Relaxed structures: CePt

The crystal structure of CePt was changed from Cmcm to CsCl type or CuPt type. The composition was held, and the atoms and the lattice relaxed within each structure's symmetry.

CePt (R-3m), relaxed in PBEsol (VASP):
{"group": "R-3m", "cell": {"a": 2.9, "c": 15.437}, "sites": [["Ce", "3a", 0, 0, 0], ["Pt", "3b", 0, 0, 0.5]]}
